Crystal record: PbGe2Te2Se (P1)

PbGe2Te2Se was modelled from SnGe2Te3 (Cm; itself made from GeTe by substitution) by replacing 33.3% of the Te by Se in an ordered pattern, then replacing Sn by Pb.

Our DFT code relaxed the cell in PBEsol, with our DFT code's soft PAW datasets, plane waves to 420 eV, Gaussian smearing of 0.1 eV. That geometry also served for the hybrid HSE06@PBE (GPAW). A copy was also relaxed with the machine-learned potential PET-OMat-S.

Computing times, on virtual CPUs of a shared Intel Xeon (Granite Rapids) server
Method | k-points | One run
PBEsol (our DFT code) | 5×5×4 | 2.1 min on 6 CPUs
r2SCAN+rVV10 (our DFT code) | 5×5×4 | 5.2 min on 2 CPUs
HSE06@PBE (GPAW) | 3×3×3 | not given
PET-OMat-S | n/a | under 1 s on 1 CPU
One run is the wall time to compute the 12-atom cell from scratch, at fixed geometry with those k-points, plus any analysis of its bands, orbitals and charges, which differs between methods.

Spin-orbit coupling is left out of the properties listed below, though the crystal holds Pb and Te.

Method | Band gap (eV) | Formation energy (eV/atom) | Volume per atom (Å³) | Bulk modulus (GPa)
PBEsol | 0.54 | −0.206 | 27.55 | n/a
HSE06@PBE | 0.91 | n/a | n/a | n/a
PET-OMat-S | n/a | −0.231 | 29.96 | 30

In PBEsol the gap is nearly direct.

At 0 K, PET-OMat-S finds no imaginary vibration at the zone centre.

data_PbGe2Te2Se
_symmetry_space_group_name_H-M 'P1'
_symmetry_Int_Tables_number 1
_cell_length_a 7.296
_cell_length_b 7.302
_cell_length_c 7.544
_cell_angle_alpha 70.41
_cell_angle_beta 81.05
_cell_angle_gamma 60.81
loop_
_atom_site_label
_atom_site_fract_x
_atom_site_fract_y
_atom_site_fract_z
Ge1 0.3473 0.6734 0.9895
Ge2 0.3093 0.1794 0.4969
Ge3 0.668 0.9819 0.9913
Ge4 0.6904 0.4865 0.4917
Pb1 0.9903 0.3502 0.0057
Pb2 0.993 0.8164 0.5044
Te1 0.3727 0.3981 0.7817
Te2 0.3517 0.904 0.2836
Se1 0.6307 0.7712 0.7926
Te3 0.6384 0.2636 0.2828
Te4 0.0004 0.0667 0.7769
Se2 0.0078 0.5454 0.2921